Relaxed structures: Ba3Zr2S4Te3

In Ba3Zr2S4Te3, every Ba atom was replaced by Ca or Sr. Each began in the structure of Ba3Zr2S4Te3, and the atoms and the lattice relaxed within its symmetry.

Sr3Zr2S4Te3 (I4mm), held on the lattice of Ba3Zr2S4Te3, relaxed in PBE (VASP):
{"group": "I4mm", "cell": {"a": 5.115, "c": 29.678}, "sites": [["S", "2a", 0, 0, 0.3119], ["S", "2a", 0, 0, 0.487], ["S", "4b", 0, 0.5, 0.4027], ["Sr", "2a", 0, 0, 0.2066], ["Sr", "2a", 0, 0, 0.8286], ["Sr", "2a", 0, 0, 0.964], ["Te", "2a", 0, 0, 0.7224], ["Te", "4b", 0, 0.5, 0.1072], ["Zr", "2a", 0, 0, 0.3923], ["Zr", "2a", 0, 0, 0.5674]]}
